Relaxed structures: Ca2AgGa5

One point defect at a time was put into Ca2AgGa5: Ag vacancy; C interstitial. The perfect cell has 32 atoms. Its lattice was held, and the atoms relaxed.

Ca2AgGa5 (P21/m), relaxed in PBEsol:
{"group": "P2_1/m", "cell": {"a": 4.234, "b": 9.122, "c": 8.592, "beta": 104.2}, "sites": [["Ag", "2e", 0.4484, 0.25, 0.8962], ["Ca", "2a", 0, 0, 0], ["Ca", "2e", 0.1974, 0.75, 0.395], ["Ga", "2e", 0.3988, 0.75, 0.8008], ["Ga", "4f", 0.194, 0.1057, 0.3875], ["Ga", "4f", 0.3536, 0.026, 0.7075]]}

A neutral Ag vacancy in Ca2AgGa5 (P21/m), 32-atom cell, relaxed in PBEsol:
31
Lattice="8.4687 0.0045 0 -2.1128 8.3284 0 0 0 9.1216" pbc="T T T"
Ga 2.122 2.441 0.228
Ga 6.349 2.325 0.309
Ga 2.136 5.117 0.975
Ga 6.337 5.097 0.971
Ag 2.118 0.874 2.28
Ca -0.001 3.305 2.28
Ca 4.239 3.303 2.28
Ga -0.027 6.676 2.28
Ga 4.258 6.972 2.28
Ga 2.136 5.117 3.586
Ga 6.337 5.097 3.59
Ga 6.349 2.325 4.252
Ga 2.122 2.441 4.333
Ca 0.014 0 4.581
Ca 2.107 8.313 4.579
Ga 4.239 5.948 4.745
Ga 0 5.853 4.79
Ga -0.033 3.204 5.517
Ga 4.271 3.219 5.516
Ga 2.109 1.633 6.841
Ga 6.371 1.698 6.841
Ca 2.137 5.01 6.841
Ca 6.338 5.04 6.841
Ag 0.002 7.427 6.841
Ag 4.244 7.477 6.841
Ga -0.033 3.204 8.166
Ga 4.271 3.219 8.167
Ga 0 5.853 8.893
Ga 4.239 5.948 8.937
Ca 0.014 0 9.102
Ca 2.107 8.313 9.103

A neutral Ag vacancy in Ca2AgGa5 (P21/m), 32-atom cell, relaxed in r2SCAN:
31
Lattice="8.5119 0.0047 0 -2.1234 8.4167 0 0 0 9.1703" pbc="T T T"
Ga 6.383 2.398 0.248
Ga 2.133 2.462 0.214
Ga 2.144 5.163 0.985
Ga 6.373 5.176 0.984
Ag 2.129 0.894 2.293
Ca -0.02 3.338 2.293
Ca 4.279 3.338 2.293
Ga -0.022 6.766 2.293
Ga 4.281 6.997 2.293
Ga 2.144 5.163 3.601
Ga 6.373 5.176 3.601
Ga 6.383 2.398 4.337
Ga 2.133 2.462 4.371
Ca -0.001 0.004 4.605
Ca 2.132 8.404 4.598
Ga 0.002 5.918 4.795
Ga 4.257 6.003 4.753
Ga -0.014 3.242 5.556
Ga 4.275 3.245 5.557
Ga 2.116 1.624 6.878
Ga 6.408 1.691 6.878
Ca 2.146 5.072 6.878
Ca 6.37 5.077 6.878
Ag 0.002 7.492 6.878
Ag 4.264 7.537 6.878
Ga -0.014 3.242 8.2
Ga 4.275 3.245 8.198
Ga 0.002 5.918 8.961
Ga 4.257 6.003 9.002
Ca -0.001 0.004 9.15
Ca 2.132 8.404 9.157

A neutral C interstitial in Ca2AgGa5 (P21/m), 32-atom cell, relaxed in PBEsol:
33
Lattice="8.4687 0.0045 0 -2.1128 8.3284 0 0 0 9.1216" pbc="T T T"
Ca 2.106 8.314 0.071
Ga 2.14 2.422 0.171
Ga 6.331 2.392 0.2
Ga 6.347 4.947 0.859
Ga 2.12 5.073 0.973
Ag 2.02 0.946 2.28
Ag 6.455 0.912 2.28
Ca 4.221 3.247 2.28
Ca 0.013 3.254 2.28
Ga -0.56 6.736 2.28
Ga 4.816 6.718 2.28
C 6.359 8.097 2.28
Ga 2.12 5.073 3.588
Ga 6.347 4.947 3.702
Ga 2.14 2.422 4.389
Ga 6.331 2.392 4.361
Ca 2.106 8.314 4.49
Ca 0.011 0.031 4.704
Ga 0.018 5.898 4.724
Ga 4.21 5.924 4.735
Ga -0.003 3.23 5.525
Ga 4.246 3.267 5.53
Ga 2.242 1.592 6.841
Ga 6.258 1.616 6.841
Ca 2.113 5.023 6.841
Ca 6.357 5.088 6.841
Ag 0.109 7.392 6.841
Ag 4.127 7.425 6.841
Ga -0.003 3.23 8.157
Ga 4.246 3.267 8.153
Ga 4.21 5.924 8.947
Ca 0.011 0.031 8.979
Ga 0.018 5.898 8.958

A neutral C interstitial in Ca2AgGa5 (P21/m), 32-atom cell, relaxed in r2SCAN:
33
Lattice="8.5119 0.0047 0 -2.1234 8.4167 0 0 0 9.1703" pbc="T T T"
Ga 2.155 2.442 0.134
Ca 2.118 8.402 0.056
Ga 6.361 2.437 0.169
Ga 6.382 4.999 0.872
Ga 2.124 5.097 0.968
Ag 2.076 0.99 2.293
Ag 6.44 0.962 2.293
Ca 0.013 3.26 2.293
Ca 4.24 3.288 2.293
Ga 4.877 6.846 2.293
Ga -0.59 6.856 2.293
C 6.394 8.212 2.293
Ga 2.124 5.097 3.617
Ga 6.382 4.999 3.713
Ga 6.361 2.437 4.416
Ga 2.155 2.442 4.451
Ca 2.118 8.402 4.529
Ca 0.01 0.047 4.723
Ga 0.015 5.964 4.708
Ga 4.23 5.987 4.714
Ga 0.001 3.265 5.558
Ga 4.264 3.296 5.57
Ga 2.289 1.558 6.878
Ga 6.259 1.587 6.878
Ca 2.124 5.08 6.878
Ca 6.389 5.131 6.878
Ag 0.086 7.431 6.878
Ag 4.175 7.468 6.878
Ga 0.001 3.265 8.197
Ga 4.264 3.296 8.185
Ca 0.01 0.047 9.032
Ga 0.015 5.964 9.048
Ga 4.23 5.987 9.041
